Trigonal YCa2SbO6 from first principles

YCa2SbO6 was modelled from YCd2BiO6 (R3) by replacing Bi by As, then replacing As by Sb, then replacing Cd by Ca.

Method
Structure relaxed by r2SCAN in our DFT code. Also run on that structure: the hybrid HSE06 (our DFT code). Relaxed separately: PBEsol (our DFT code).

Computing times, on virtual CPUs of a shared AMD EPYC server
Method | k-points | One run
r2SCAN (our DFT code) | 6×6×6 | 63 s on 1 CPU
PBEsol (our DFT code) | 6×6×6 | 36 s on 1 CPU
r2SCAN+D3(BJ) (our DFT code) | 6×6×6 | 28 s on 1 CPU
HSE06 (our DFT code) | 3×3×3 | 32 s on 1 CPU
HISS (our DFT code) | 3×3×3 | 46 s on 1 CPU
HSE06+BSE (VASP) | 5×5×5 | not given
One run is the wall time to compute the 10-atom cell from scratch, at fixed geometry with those k-points, plus any analysis of its bands, orbitals and charges, which differs between methods. The time of a method with +BSE in its name includes its semilocal bands and screening, but not the run whose gap it borrows.

Spin-orbit coupling is left out of the properties listed below, though the crystal holds Sb.

Properties
Property | r2SCAN | HSE06 | PBEsol
Band gap (eV) | 4.60 | 5.63 | 3.80
Formation energy (eV/atom) | −2.927 | n/a | −2.752
Volume per atom (Å³) | 13.46 | n/a | 13.36
Mean static permittivity | 13.7 | n/a | 14.4
Bulk modulus (GPa) | n/a | n/a | 139
Harmonic-mean electron mass (m_e) | 0.484 | n/a | 0.482

In r2SCAN the gap is indirect; the valence edge is mainly O p. Excitons were added by the Bethe-Salpeter equation (HSE06+BSE, in VASP), on r2SCAN bands moved rigidly to the gap of HSE06. In tests, such excitons' binding energies lay 10 to 90% above those of published calculations. The ions are held still. In a polar crystal their screening weakens the real binding, at times severalfold if it is well under 1 eV. The equation's k-mesh and limited bands can put its refractive index 5% off, or 10% near the absorption edge. HSE06's gap is often 1 to 3 eV too narrow in a wide-gap crystal, and about 1 eV in a thin film, which puts the excitons too low by as much, and an index up to 15% too high. In HSE06+BSE, the lowest direct exciton's binding energy is 1.11 eV, the lowest bright exciton's energy is 5.22 eV and the mean refractive index at 589 nm is 1.96. The binding energy counts from the smallest direct gap, and that exciton is dark or weak.

Stability
At 0 K, r2SCAN finds no imaginary vibration at the zone centre.

Structure
The crystal is trigonal (R3). Its primitive cell in POSCAR format:
YCa2SbO6
1.0
2.8438 1.6419 4.8038
-2.8438 1.6419 4.8038
0 -3.2838 4.8038
O Y Ca Sb
6 1 2 1
Direct
0.7598 0.1734 0.3717
0.1734 0.3717 0.7598
0.3717 0.7598 0.1734
0.6376 0.2972 0.845
0.2972 0.845 0.6376
0.845 0.6376 0.2972
0.0006 0.0006 0.0006
0.728 0.728 0.728
0.2259 0.2259 0.2259
0.5063 0.5063 0.5063

Ca has 6 O at 2.31 to 2.52 Å; Y has 6 O at 2.19 to 2.30 Å; Sb has 6 O at 1.98 to 2.01 Å.